Relaxed structures: BaRh2Zn2

Films of BaRh2Zn2 with (100) faces were cut to different thicknesses. Each has the bulk's composition, and bare surfaces. Indices refer to the conventional cell of the ordered crystal (I4/mmm). The in-plane lattice was held at the bulk's, and all atoms relaxed.

The (100) surface of BaRh2Zn2 (I4/mmm), 4.5 Å film, relaxed in r2SCAN:
10
Lattice="9.9002 0 0 0 4.5363 0 0 0 15.2398" pbc="T T F"
Zn 1.262 2.268 6.172
Zn 8.638 2.268 6.172
Ba 4.95 2.268 6.366
Rh 2.268 0 7.076
Rh 7.632 0 7.076
Rh 2.682 2.268 8.164
Rh 7.218 2.268 8.164
Ba 0 0 8.874
Zn 3.688 0 9.068
Zn 6.213 0 9.068

The (100) surface of BaRh2Zn2 (I4/mmm), 4.5 Å film, relaxed in PBEsol:
10
Lattice="9.7041 0 0 0 4.4798 0 0 0 15.2398" pbc="T T F"
Zn 1.251 2.24 6.15
Zn 8.453 2.24 6.15
Ba 4.852 2.24 6.384
Rh 2.228 0 7.054
Rh 7.476 0 7.054
Rh 2.624 2.24 8.186
Rh 7.08 2.24 8.186
Ba 0 0 8.856
Zn 3.601 0 9.09
Zn 6.103 0 9.09

The (100) surface of BaRh2Zn2 (I4/mmm), 6.7 Å film, relaxed in r2SCAN:
15
Lattice="9.9002 0 0 0 4.5363 0 0 0 17.4796" pbc="T T F"
Zn 1.394 2.268 6.449
Ba 4.95 2.268 6.374
Zn 8.506 2.268 6.449
Rh 2.3 0 6.82
Rh 7.6 0 6.82
Ba 0 0 8.74
Zn 3.741 0 8.74
Zn 6.159 0 8.74
Rh 2.529 2.268 8.74
Rh 7.371 2.268 8.74
Rh 2.3 0 10.66
Rh 7.6 0 10.66
Zn 1.394 2.268 11.031
Zn 8.506 2.268 11.031
Ba 4.95 2.268 11.106

The (100) surface of BaRh2Zn2 (I4/mmm), 6.7 Å film, relaxed in PBEsol:
15
Lattice="9.7041 0 0 0 4.4798 0 0 0 17.4796" pbc="T T F"
Zn 1.327 2.24 6.42
Ba 4.852 2.24 6.412
Zn 8.378 2.24 6.42
Rh 2.216 0 6.864
Rh 7.488 0 6.864
Ba 0 0 8.74
Zn 3.683 0 8.74
Zn 6.021 0 8.74
Rh 2.443 2.24 8.74
Rh 7.261 2.24 8.74
Rh 2.216 0 10.615
Rh 7.488 0 10.615
Zn 1.327 2.24 11.059
Ba 4.852 2.24 11.068
Zn 8.378 2.24 11.059

The (100) surface of BaRh2Zn2 (I4/mmm), 9.0 Å film, relaxed in r2SCAN:
20
Lattice="9.9002 0 0 0 4.5363 0 0 0 19.7194" pbc="T T F"
Zn 1.317 2.268 6.148
Zn 8.583 2.268 6.148
Ba 4.95 2.268 6.41
Rh 2.36 0 6.827
Rh 7.54 0 6.827
Rh 2.532 2.268 8.333
Rh 7.369 2.268 8.333
Ba 0 0 8.596
Zn 3.357 0 9.079
Zn 6.543 0 9.079
Zn 1.593 2.268 10.641
Zn 8.307 2.268 10.641
Ba 4.95 2.268 11.123
Rh 2.419 0 11.387
Rh 7.482 0 11.387
Rh 2.59 2.268 12.892
Rh 7.31 2.268 12.892
Ba 0 0 13.309
Zn 3.633 0 13.571
Zn 6.267 0 13.571

The (100) surface of BaRh2Zn2 (I4/mmm), 9.0 Å film, relaxed in PBEsol:
20
Lattice="9.7041 0 0 0 4.4798 0 0 0 19.7194" pbc="T T F"
Zn 1.307 2.24 6.202
Zn 8.397 2.24 6.202
Ba 4.852 2.24 6.443
Rh 2.332 0 6.895
Rh 7.372 0 6.895
Rh 2.492 2.24 8.419
Rh 7.212 2.24 8.419
Ba 0 0 8.596
Zn 3.484 0 9.061
Zn 6.221 0 9.061
Zn 1.369 2.24 10.659
Zn 8.336 2.24 10.659
Ba 4.852 2.24 11.124
Rh 2.36 0 11.301
Rh 7.344 0 11.301
Rh 2.52 2.24 12.825
Rh 7.184 2.24 12.825
Ba 0 0 13.276
Zn 3.545 0 13.518
Zn 6.159 0 13.518

The (100) surface of BaRh2Zn2 (I4/mmm), 11.2 Å film, relaxed in r2SCAN:
25
Lattice="9.9002 0 0 0 4.5363 0 0 0 21.9592" pbc="T T F"
Zn 1.341 2.268 6.382
Ba 4.95 2.268 6.383
Zn 8.56 2.268 6.382
Rh 2.288 0 6.804
Rh 7.612 0 6.804
Rh 2.507 2.268 8.645
Rh 7.393 2.268 8.645
Ba 0 0 8.765
Zn 3.651 0 8.792
Zn 6.249 0 8.792
Rh 2.489 0 10.98
Rh 7.412 0 10.98
Zn 1.583 2.268 10.98
Ba 4.95 2.268 10.98
Zn 8.318 2.268 10.98
Ba 0 0 13.195
Zn 3.651 0 13.168
Zn 6.249 0 13.168
Rh 2.507 2.268 13.315
Rh 7.393 2.268 13.315
Rh 2.288 0 15.155
Rh 7.612 0 15.155
Zn 1.341 2.268 15.577
Ba 4.95 2.268 15.577
Zn 8.56 2.268 15.577

The (100) surface of BaRh2Zn2 (I4/mmm), 11.2 Å film, relaxed in PBEsol:
25
Lattice="9.7041 0 0 0 4.4798 0 0 0 21.9592" pbc="T T F"
Zn 1.301 2.24 6.37
Zn 8.403 2.24 6.37
Ba 4.852 2.24 6.45
Rh 2.244 0 6.868
Rh 7.461 0 6.868
Rh 2.424 2.24 8.659
Rh 7.28 2.24 8.659
Ba 0 0 8.767
Zn 3.604 0 8.842
Zn 6.1 0 8.842
Rh 2.388 0 10.98
Rh 7.316 0 10.98
Zn 1.434 2.24 10.98
Ba 4.852 2.24 10.98
Zn 8.27 2.24 10.98
Zn 3.604 0 13.117
Zn 6.1 0 13.117
Ba 0 0 13.193
Rh 2.424 2.24 13.3
Rh 7.28 2.24 13.3
Rh 2.244 0 15.091
Rh 7.461 0 15.091
Ba 4.852 2.24 15.509
Zn 1.301 2.24 15.59
Zn 8.403 2.24 15.59
